Relaxed structures: C4H7I2NS2

A uniaxial stress strained C4H7I2NS2 along [010]. Positive strain is tensile. The atoms and the rest of the lattice relaxed, so that the only stress is the imposed one.

C4H7I2NS2 (Cc), +0.8% uniaxial strain along [010], relaxed in r2SCAN (doubtful: two programs disagree under PBEsol):
{"group": "Cc", "cell": {"a": 16.345, "b": 6.037, "c": 12.904, "beta": 126.64}, "sites": [["C", "4a", 0.1895, 0.2863, 0.2439], ["C", "4a", 0.2187, 0.4316, 0.3573], ["C", "4a", 0.3125, 0.381, 0.5953], ["C", "4a", 0.3386, 0.1405, 0.4634], ["H", "4a", 0.122, 0.1871, 0.2089], ["H", "4a", 0.1524, 0.4685, 0.3554], ["H", "4a", 0.1775, 0.38, 0.1641], ["H", "4a", 0.2501, 0.3276, 0.5983], ["H", "4a", 0.2539, 0.4121, 0.86], ["H", "4a", 0.3178, 0.4387, 0.0997], ["H", "4a", 0.384, 0.3116, 0.6769], ["I", "4a", 0.0006, 0.2168, 0.4981], ["I", "4a", 0.0884, 0.0759, 0.9069], ["N", "4a", 0.2927, 0.3078, 0.4753], ["S", "4a", 0.2963, 0.0964, 0.3057], ["S", "4a", 0.4286, 0.0176, 0.0911]]}

C4H7I2NS2 (Cc), +0.8% uniaxial strain along [010], relaxed in PBEsol (doubtful: two programs disagree under PBEsol):
{"group": "Cc", "cell": {"a": 16.447, "b": 5.878, "c": 12.936, "beta": 127.64}, "sites": [["C", "4a", 0.1877, 0.2796, 0.2432], ["C", "4a", 0.2198, 0.4332, 0.3562], ["C", "4a", 0.3132, 0.378, 0.5958], ["C", "4a", 0.3386, 0.1322, 0.4644], ["H", "4a", 0.1204, 0.1751, 0.2111], ["H", "4a", 0.1534, 0.4811, 0.353], ["H", "4a", 0.1717, 0.3721, 0.1587], ["H", "4a", 0.2485, 0.3284, 0.596], ["H", "4a", 0.2579, 0.4089, 0.859], ["H", "4a", 0.3225, 0.4355, 0.1039], ["H", "4a", 0.3844, 0.2988, 0.6793], ["I", "4a", 0.0001, 0.2126, 0.4989], ["I", "4a", 0.0876, 0.0734, 0.9053], ["N", "4a", 0.2926, 0.3048, 0.4754], ["S", "4a", 0.2955, 0.0867, 0.3058], ["S", "4a", 0.4296, 0.0302, 0.0944]]}

C4H7I2NS2 (Cc), +1.6% uniaxial strain along [010], relaxed in r2SCAN (doubtful: two programs disagree under PBEsol):
{"group": "Cc", "cell": {"a": 16.246, "b": 6.085, "c": 12.876, "beta": 126.48}, "sites": [["C", "4a", 0.1894, 0.2847, 0.2439], ["C", "4a", 0.2186, 0.4287, 0.3574], ["C", "4a", 0.3127, 0.3787, 0.5955], ["C", "4a", 0.3386, 0.1392, 0.4632], ["H", "4a", 0.1214, 0.1869, 0.2088], ["H", "4a", 0.1521, 0.4656, 0.3557], ["H", "4a", 0.1777, 0.3776, 0.1641], ["H", "4a", 0.2498, 0.3266, 0.5986], ["H", "4a", 0.2542, 0.4163, 0.8602], ["H", "4a", 0.3185, 0.4425, 0.1], ["H", "4a", 0.3842, 0.3091, 0.677], ["I", "4a", 0.0006, 0.2162, 0.4978], ["I", "4a", 0.0882, 0.0776, 0.9065], ["N", "4a", 0.2928, 0.3057, 0.4753], ["S", "4a", 0.2963, 0.0952, 0.3055], ["S", "4a", 0.4286, 0.0183, 0.0908]]}

C4H7I2NS2 (Cc), +1.6% uniaxial strain along [010], relaxed in PBEsol (doubtful: two programs disagree under PBEsol):
{"group": "Cc", "cell": {"a": 16.334, "b": 5.925, "c": 12.907, "beta": 127.45}, "sites": [["C", "4a", 0.1878, 0.2778, 0.2433], ["C", "4a", 0.22, 0.4303, 0.3564], ["C", "4a", 0.3132, 0.3758, 0.5958], ["C", "4a", 0.3386, 0.1305, 0.4644], ["H", "4a", 0.1199, 0.1751, 0.211], ["H", "4a", 0.1532, 0.4787, 0.3531], ["H", "4a", 0.1724, 0.3693, 0.159], ["H", "4a", 0.2479, 0.3279, 0.5961], ["H", "4a", 0.2587, 0.4135, 0.8593], ["H", "4a", 0.323, 0.4393, 0.104], ["H", "4a", 0.3843, 0.2965, 0.6792], ["I", "4a", 0.0001, 0.2115, 0.4987], ["I", "4a", 0.087, 0.0756, 0.9046], ["N", "4a", 0.2926, 0.3026, 0.4755], ["S", "4a", 0.2956, 0.0848, 0.3059], ["S", "4a", 0.4294, 0.0311, 0.0943]]}

C4H7I2NS2 (Cc), +2.4% uniaxial strain along [010], relaxed in r2SCAN (doubtful: two programs disagree under PBEsol):
{"group": "Cc", "cell": {"a": 16.132, "b": 6.133, "c": 12.838, "beta": 126.24}, "sites": [["C", "4a", 0.1892, 0.2826, 0.2439], ["C", "4a", 0.2186, 0.4258, 0.3575], ["C", "4a", 0.3129, 0.3768, 0.5957], ["C", "4a", 0.3387, 0.138, 0.4631], ["H", "4a", 0.1209, 0.1859, 0.2091], ["H", "4a", 0.1517, 0.4626, 0.3561], ["H", "4a", 0.1777, 0.3745, 0.1641], ["H", "4a", 0.2501, 0.3244, 0.5997], ["H", "4a", 0.2543, 0.4206, 0.86], ["H", "4a", 0.3181, 0.4457, 0.0996], ["H", "4a", 0.385, 0.3089, 0.677], ["I", "4a", 0.0006, 0.2157, 0.4974], ["I", "4a", 0.0879, 0.0796, 0.9061], ["N", "4a", 0.2929, 0.3039, 0.4753], ["S", "4a", 0.2964, 0.094, 0.3053], ["S", "4a", 0.4286, 0.0184, 0.0905]]}

C4H7I2NS2 (Cc), +2.4% uniaxial strain along [010], relaxed in PBEsol (doubtful: two programs disagree under PBEsol):
{"group": "Cc", "cell": {"a": 16.197, "b": 5.971, "c": 12.887, "beta": 127.19}, "sites": [["C", "4a", 0.1877, 0.2751, 0.2436], ["C", "4a", 0.2199, 0.4269, 0.3564], ["C", "4a", 0.3133, 0.3745, 0.5956], ["C", "4a", 0.3387, 0.1289, 0.4645], ["H", "4a", 0.1192, 0.1737, 0.2116], ["H", "4a", 0.1526, 0.4753, 0.3533], ["H", "4a", 0.1726, 0.3653, 0.1594], ["H", "4a", 0.2477, 0.3278, 0.5965], ["H", "4a", 0.2589, 0.4183, 0.859], ["H", "4a", 0.3233, 0.442, 0.1033], ["H", "4a", 0.3848, 0.2961, 0.6789], ["I", "4a", 0.0002, 0.2105, 0.4985], ["I", "4a", 0.0866, 0.0786, 0.9038], ["N", "4a", 0.2927, 0.3006, 0.4755], ["S", "4a", 0.2958, 0.0825, 0.3062], ["S", "4a", 0.4295, 0.0315, 0.0942]]}

C4H7I2NS2 (Cc), +2.4% uniaxial strain along [010], other dimensions held, relaxed in r2SCAN (doubtful: two programs disagree under PBEsol):
{"group": "Cc", "cell": {"a": 16.47, "b": 6.133, "c": 12.932, "beta": 126.92}, "sites": [["C", "4a", 0.1884, 0.2843, 0.2435], ["C", "4a", 0.219, 0.4263, 0.358], ["C", "4a", 0.3139, 0.3735, 0.5962], ["C", "4a", 0.3379, 0.138, 0.4623], ["H", "4a", 0.1213, 0.187, 0.2089], ["H", "4a", 0.1537, 0.464, 0.3568], ["H", "4a", 0.1757, 0.3773, 0.1635], ["H", "4a", 0.2518, 0.3226, 0.5993], ["H", "4a", 0.2547, 0.4206, 0.8611], ["H", "4a", 0.3204, 0.4491, 0.1017], ["H", "4a", 0.3848, 0.3029, 0.6773], ["I", "4a", 0.0875, 0.072, 0.9074], ["I", "4a", 0.4993, 0.2815, 0.9962], ["N", "4a", 0.2929, 0.3025, 0.4753], ["S", "4a", 0.2943, 0.0966, 0.3039], ["S", "4a", 0.4279, 0.0193, 0.089]]}

C4H7I2NS2 (Cc), +2.4% uniaxial strain along [010], other dimensions held, relaxed in PBEsol (doubtful: two programs disagree under PBEsol):
{"group": "Cc", "cell": {"a": 16.552, "b": 5.971, "c": 12.948, "beta": 127.68}, "sites": [["C", "4a", 0.1871, 0.2776, 0.243], ["C", "4a", 0.2202, 0.4284, 0.3567], ["C", "4a", 0.3145, 0.3731, 0.5963], ["C", "4a", 0.3375, 0.1301, 0.4633], ["H", "4a", 0.12, 0.1759, 0.2111], ["H", "4a", 0.1547, 0.4766, 0.3542], ["H", "4a", 0.1711, 0.369, 0.1586], ["H", "4a", 0.2512, 0.3232, 0.5983], ["H", "4a", 0.2585, 0.4169, 0.8595], ["H", "4a", 0.3232, 0.4432, 0.1039], ["H", "4a", 0.386, 0.2963, 0.6793], ["I", "4a", 0.087, 0.0678, 0.9065], ["I", "4a", 0.4986, 0.2848, 0.9976], ["N", "4a", 0.2927, 0.3009, 0.4753], ["S", "4a", 0.2935, 0.0859, 0.3043], ["S", "4a", 0.428, 0.0309, 0.0925]]}
